Relaxed structures: TaW3Se7Te

In TaW3Se7Te, every Ta atom was replaced by V, Nb or Mo. Each began in the structure of TaW3Se7Te, and the atoms and the lattice relaxed within its symmetry.

TaW3Se7Te (P3m1), relaxed in rVV10 (our DFT code):
{"group": "P3m1", "cell": {"a": 3.411, "c": 26.613}, "sites": [["Se", "1a", 0, 0, 0.1973], ["Se", "1a", 0, 0, 0.5604], ["Se", "1a", 0, 0, 0.6864], ["Se", "1c", "2/3", "1/3", 0.3149], ["Se", "1c", "2/3", "1/3", 0.4408], ["Se", "1c", "2/3", "1/3", 0.8061], ["Se", "1c", "2/3", "1/3", 0.932], ["Ta", "1c", "2/3", "1/3", 0.1336], ["Te", "1a", 0, 0, 0.0582], ["W", "1a", 0, 0, 0.3778], ["W", "1a", 0, 0, 0.869], ["W", "1c", "2/3", "1/3", 0.6234]]}

TaW3Se7Te (P3m1), relaxed in rev-vdW-DF2 (CP2K):
{"group": "P3m1", "cell": {"a": 3.377, "c": 26.638}, "sites": [["Se", "1a", 0, 0, 0.1972], ["Se", "1a", 0, 0, 0.5608], ["Se", "1a", 0, 0, 0.6859], ["Se", "1c", "2/3", "1/3", 0.315], ["Se", "1c", "2/3", "1/3", 0.4401], ["Se", "1c", "2/3", "1/3", 0.8067], ["Se", "1c", "2/3", "1/3", 0.9318], ["Ta", "1c", "2/3", "1/3", 0.134], ["Te", "1a", 0, 0, 0.0585], ["W", "1a", 0, 0, 0.3775], ["W", "1a", 0, 0, 0.8692], ["W", "1c", "2/3", "1/3", 0.6233]]}

VW3Se7Te (P3m1), spin-polarized, relaxed in r2SCAN+D3(BJ) (our DFT code):
{"group": "P3m1", "cell": {"a": 3.331, "c": 26.293}, "sites": [["Se", "1a", 0, 0, 0.1918], ["Se", "1a", 0, 0, 0.5606], ["Se", "1a", 0, 0, 0.6862], ["Se", "1c", "2/3", "1/3", 0.313], ["Se", "1c", "2/3", "1/3", 0.4387], ["Se", "1c", "2/3", "1/3", 0.8082], ["Se", "1c", "2/3", "1/3", 0.9339], ["Te", "1a", 0, 0, 0.0633], ["V", "1c", "2/3", "1/3", 0.1339], ["W", "1a", 0, 0, 0.3759], ["W", "1a", 0, 0, 0.8711], ["W", "1c", "2/3", "1/3", 0.6234]]}

VW3Se7Te (P3m1), spin-polarized, relaxed in rVV10 (our DFT code):
{"group": "P3m1", "cell": {"a": 3.385, "c": 26.484}, "sites": [["Se", "1a", 0, 0, 0.1927], ["Se", "1a", 0, 0, 0.5596], ["Se", "1a", 0, 0, 0.6869], ["Se", "1c", "2/3", "1/3", 0.312], ["Se", "1c", "2/3", "1/3", 0.4392], ["Se", "1c", "2/3", "1/3", 0.8073], ["Se", "1c", "2/3", "1/3", 0.9346], ["Te", "1a", 0, 0, 0.0632], ["V", "1c", "2/3", "1/3", 0.1346], ["W", "1a", 0, 0, 0.3756], ["W", "1a", 0, 0, 0.8709], ["W", "1c", "2/3", "1/3", 0.6233]]}

NbW3Se7Te (P3m1), relaxed in r2SCAN+D3(BJ) (our DFT code):
{"group": "P3m1", "cell": {"a": 3.356, "c": 26.39}, "sites": [["Nb", "1c", "2/3", "1/3", 0.1341], ["Se", "1a", 0, 0, 0.1974], ["Se", "1a", 0, 0, 0.561], ["Se", "1a", 0, 0, 0.6855], ["Se", "1c", "2/3", "1/3", 0.3151], ["Se", "1c", "2/3", "1/3", 0.4396], ["Se", "1c", "2/3", "1/3", 0.8069], ["Se", "1c", "2/3", "1/3", 0.9315], ["Te", "1a", 0, 0, 0.0592], ["W", "1a", 0, 0, 0.3773], ["W", "1a", 0, 0, 0.8692], ["W", "1c", "2/3", "1/3", 0.6232]]}

NbW3Se7Te (P3m1), relaxed in rVV10 (our DFT code):
{"group": "P3m1", "cell": {"a": 3.409, "c": 26.629}, "sites": [["Nb", "1c", "2/3", "1/3", 0.134], ["Se", "1a", 0, 0, 0.1979], ["Se", "1a", 0, 0, 0.5604], ["Se", "1a", 0, 0, 0.6862], ["Se", "1c", "2/3", "1/3", 0.315], ["Se", "1c", "2/3", "1/3", 0.4408], ["Se", "1c", "2/3", "1/3", 0.8058], ["Se", "1c", "2/3", "1/3", 0.9317], ["Te", "1a", 0, 0, 0.0583], ["W", "1a", 0, 0, 0.3778], ["W", "1a", 0, 0, 0.8688], ["W", "1c", "2/3", "1/3", 0.6233]]}

MoW3Se7Te (P3m1), relaxed in r2SCAN+D3(BJ) (our DFT code):
{"group": "P3m1", "cell": {"a": 3.325, "c": 26.42}, "sites": [["Mo", "1c", "2/3", "1/3", 0.132], ["Se", "1a", 0, 0, 0.1938], ["Se", "1a", 0, 0, 0.5611], ["Se", "1a", 0, 0, 0.6863], ["Se", "1c", "2/3", "1/3", 0.3145], ["Se", "1c", "2/3", "1/3", 0.4398], ["Se", "1c", "2/3", "1/3", 0.8077], ["Se", "1c", "2/3", "1/3", 0.933], ["Te", "1a", 0, 0, 0.0605], ["W", "1a", 0, 0, 0.3772], ["W", "1a", 0, 0, 0.8703], ["W", "1c", "2/3", "1/3", 0.6238]]}

MoW3Se7Te (P3m1), relaxed in rVV10 (our DFT code):
{"group": "P3m1", "cell": {"a": 3.381, "c": 26.638}, "sites": [["Mo", "1c", "2/3", "1/3", 0.1321], ["Se", "1a", 0, 0, 0.1946], ["Se", "1a", 0, 0, 0.5604], ["Se", "1a", 0, 0, 0.687], ["Se", "1c", "2/3", "1/3", 0.314], ["Se", "1c", "2/3", "1/3", 0.4406], ["Se", "1c", "2/3", "1/3", 0.8068], ["Se", "1c", "2/3", "1/3", 0.9334], ["Te", "1a", 0, 0, 0.06], ["W", "1a", 0, 0, 0.3773], ["W", "1a", 0, 0, 0.8701], ["W", "1c", "2/3", "1/3", 0.6237]]}

MoW3Se7Te (P3m1), relaxed in rev-vdW-DF2 (CP2K):
{"group": "P3m1", "cell": {"a": 3.349, "c": 26.674}, "sites": [["Mo", "1c", "2/3", "1/3", 0.1323], ["Se", "1a", 0, 0, 0.1943], ["Se", "1a", 0, 0, 0.5608], ["Se", "1a", 0, 0, 0.6865], ["Se", "1c", "2/3", "1/3", 0.3145], ["Se", "1c", "2/3", "1/3", 0.4402], ["Se", "1c", "2/3", "1/3", 0.8072], ["Se", "1c", "2/3", "1/3", 0.9329], ["Te", "1a", 0, 0, 0.0601], ["W", "1a", 0, 0, 0.3774], ["W", "1a", 0, 0, 0.8701], ["W", "1c", "2/3", "1/3", 0.6237]]}
